Relaxed structures: HfZrTi3N5

One point defect at a time was put into HfZrTi3N5: Hf vacancy; Ti-on-Hf antisite; H interstitial. The perfect cell has 40 atoms. Its lattice was held, and the atoms relaxed.

HfZrTi3N5 (R3m), relaxed in PBEsol:
{"group": "R3m", "cell": {"a": 3.071, "c": 37.57}, "sites": [["Hf", "3a", 0, 0, 0.9971], ["N", "3a", 0, 0, 0.1059], ["N", "3a", 0, 0, 0.2953], ["N", "3a", 0, 0, 0.502], ["N", "3a", 0, 0, 0.6985], ["N", "3a", 0, 0, 0.8984], ["Ti", "3a", 0, 0, 0.2004], ["Ti", "3a", 0, 0, 0.5963], ["Ti", "3a", 0, 0, 0.8034], ["Zr", "3a", 0, 0, 0.4026]]}

A neutral Hf vacancy in HfZrTi3N5 (R3m), 40-atom cell, relaxed in r2SCAN:
{"group": "R3m", "cell": {"a": 6.184, "c": 37.83}, "sites": [["Hf", "9b", 0.1668, 0.3336, 0.3362], ["N", "3a", 0, 0, 0.1012], ["N", "3a", 0, 0, 0.302], ["N", "3a", 0, 0, 0.4982], ["N", "3a", 0, 0, 0.7038], ["N", "3a", 0, 0, 0.8949], ["N", "9b", 0.0008, 0.5004, 0.4982], ["N", "9b", 0.0032, 0.5016, 0.895], ["N", "9b", 0.0138, 0.5069, 0.3], ["N", "9b", 0.1675, 0.3349, 0.4346], ["N", "9b", 0.1724, 0.3448, 0.0384], ["Ti", "3a", 0, 0, 0.197], ["Ti", "3a", 0, 0, 0.4055], ["Ti", "3a", 0, 0, 0.7991], ["Ti", "9b", 0.0039, 0.502, 0.7997], ["Ti", "9b", 0.1684, 0.3367, 0.5302], ["Ti", "9b", 0.173, 0.3459, 0.735], ["Zr", "3a", 0, 0, 0.5959], ["Zr", "9b", 0.005, 0.5025, 0.5992]]}

A neutral Hf vacancy in HfZrTi3N5 (R3m), 40-atom cell, relaxed in PBEsol:
{"group": "R3m", "cell": {"a": 6.143, "c": 37.57}, "sites": [["Hf", "9b", 0.1668, 0.3336, 0.3362], ["N", "3a", 0, 0, 0.1013], ["N", "3a", 0, 0, 0.3017], ["N", "3a", 0, 0, 0.4982], ["N", "3a", 0, 0, 0.7043], ["N", "3a", 0, 0, 0.8948], ["N", "9b", 0.0008, 0.5004, 0.4982], ["N", "9b", 0.003, 0.5015, 0.8948], ["N", "9b", 0.0117, 0.5059, 0.3001], ["N", "9b", 0.1675, 0.3351, 0.4347], ["N", "9b", 0.1714, 0.3427, 0.0385], ["Ti", "3a", 0, 0, 0.197], ["Ti", "3a", 0, 0, 0.4054], ["Ti", "3a", 0, 0, 0.7991], ["Ti", "9b", 0.0031, 0.5016, 0.7997], ["Ti", "9b", 0.1679, 0.3358, 0.5301], ["Ti", "9b", 0.1722, 0.3444, 0.7352], ["Zr", "3a", 0, 0, 0.5959], ["Zr", "9b", 0.0041, 0.5021, 0.599]]}

A neutral Ti-on-Hf antisite in HfZrTi3N5 (R3m), 40-atom cell, relaxed in r2SCAN:
{"group": "R3m", "cell": {"a": 6.184, "c": 37.83}, "sites": [["Hf", "9b", 0.0004, 0.5002, 0.003], ["N", "3a", 0, 0, 0.1014], ["N", "3a", 0, 0, 0.302], ["N", "3a", 0, 0, 0.498], ["N", "3a", 0, 0, 0.7041], ["N", "3a", 0, 0, 0.8944], ["N", "9b", 0.0001, 0.5, 0.1011], ["N", "9b", 0.0005, 0.5002, 0.4981], ["N", "9b", 0.0045, 0.5022, 0.7036], ["N", "9b", 0.1667, 0.3334, 0.2279], ["N", "9b", 0.1683, 0.3365, 0.6358], ["Ti", "3a", 0, 0, 0.0024], ["Ti", "3a", 0, 0, 0.1967], ["Ti", "3a", 0, 0, 0.404], ["Ti", "3a", 0, 0, 0.7992], ["Ti", "9b", 0.0014, 0.5007, 0.7994], ["Ti", "9b", 0.1668, 0.3335, 0.5302], ["Ti", "9b", 0.17, 0.3401, 0.7362], ["Zr", "3a", 0, 0, 0.5978], ["Zr", "9b", 0.0017, 0.5008, 0.598]]}

A neutral Ti-on-Hf antisite in HfZrTi3N5 (R3m), 40-atom cell, relaxed in PBEsol:
{"group": "R3m", "cell": {"a": 6.143, "c": 37.57}, "sites": [["Hf", "9b", 0.0003, 0.5002, 0.003], ["N", "3a", 0, 0, 0.1014], ["N", "3a", 0, 0, 0.3016], ["N", "3a", 0, 0, 0.498], ["N", "3a", 0, 0, 0.7045], ["N", "3a", 0, 0, 0.8944], ["N", "9b", 0.0003, 0.5001, 0.1012], ["N", "9b", 0.0004, 0.5002, 0.4981], ["N", "9b", 0.0056, 0.5028, 0.7039], ["N", "9b", 0.1668, 0.3336, 0.2278], ["N", "9b", 0.1689, 0.3378, 0.6356], ["Ti", "3a", 0, 0, 0.0024], ["Ti", "3a", 0, 0, 0.1966], ["Ti", "3a", 0, 0, 0.4038], ["Ti", "3a", 0, 0, 0.7993], ["Ti", "9b", 0.001, 0.5005, 0.7995], ["Ti", "9b", 0.1667, 0.3334, 0.5301], ["Ti", "9b", 0.1695, 0.339, 0.7362], ["Zr", "3a", 0, 0, 0.5979], ["Zr", "9b", 0.0013, 0.5007, 0.598]]}

A neutral H interstitial in HfZrTi3N5 (R3m), 40-atom cell, relaxed in r2SCAN:
{"group": "R3m", "cell": {"a": 6.184, "c": 37.83}, "sites": [["H", "3a", 0, 0, 0.4475], ["Hf", "3a", 0, 0, 0.5027], ["Hf", "9b", 0.1667, 0.3334, 0.837], ["N", "3a", 0, 0, 0.2047], ["N", "3a", 0, 0, 0.3908], ["N", "3a", 0, 0, 0.6018], ["N", "3a", 0, 0, 0.8015], ["N", "3a", 0, 0, 0.9979], ["N", "9b", 0.0019, 0.501, 0.2045], ["N", "9b", 0.0025, 0.5013, 0.3943], ["N", "9b", 0.0154, 0.5077, 0.8034], ["N", "9b", 0.1671, 0.3341, 0.9348], ["N", "9b", 0.1671, 0.3342, 0.331], ["Ti", "3a", 0, 0, 0.2995], ["Ti", "3a", 0, 0, 0.6966], ["Ti", "3a", 0, 0, 0.904], ["Ti", "9b", 0.0003, 0.5001, 0.6961], ["Ti", "9b", 0.1669, 0.3337, 0.6327], ["Ti", "9b", 0.1678, 0.3356, 0.2372], ["Zr", "3a", 0, 0, 0.0975], ["Zr", "9b", 0.0054, 0.5027, 0.0973]]}

A neutral H interstitial in HfZrTi3N5 (R3m), 40-atom cell, relaxed in PBEsol:
{"group": "R3m", "cell": {"a": 6.143, "c": 37.57}, "sites": [["H", "3a", 0, 0, 0.4483], ["Hf", "3a", 0, 0, 0.5027], ["Hf", "9b", 0, 0.5, 0.5035], ["N", "3a", 0, 0, 0.2051], ["N", "3a", 0, 0, 0.3912], ["N", "3a", 0, 0, 0.6018], ["N", "3a", 0, 0, 0.8012], ["N", "3a", 0, 0, 0.9979], ["N", "9b", 0.0017, 0.5008, 0.2049], ["N", "9b", 0.0018, 0.5009, 0.3942], ["N", "9b", 0.015, 0.5075, 0.8028], ["N", "9b", 0.167, 0.3341, 0.331], ["N", "9b", 0.167, 0.3341, 0.9349], ["Ti", "3a", 0, 0, 0.2996], ["Ti", "3a", 0, 0, 0.6964], ["Ti", "3a", 0, 0, 0.9039], ["Ti", "9b", 0.0005, 0.5002, 0.696], ["Ti", "9b", 0.167, 0.334, 0.6328], ["Ti", "9b", 0.1675, 0.335, 0.2371], ["Zr", "3a", 0, 0, 0.0975], ["Zr", "9b", 0.0037, 0.5019, 0.0973]]}
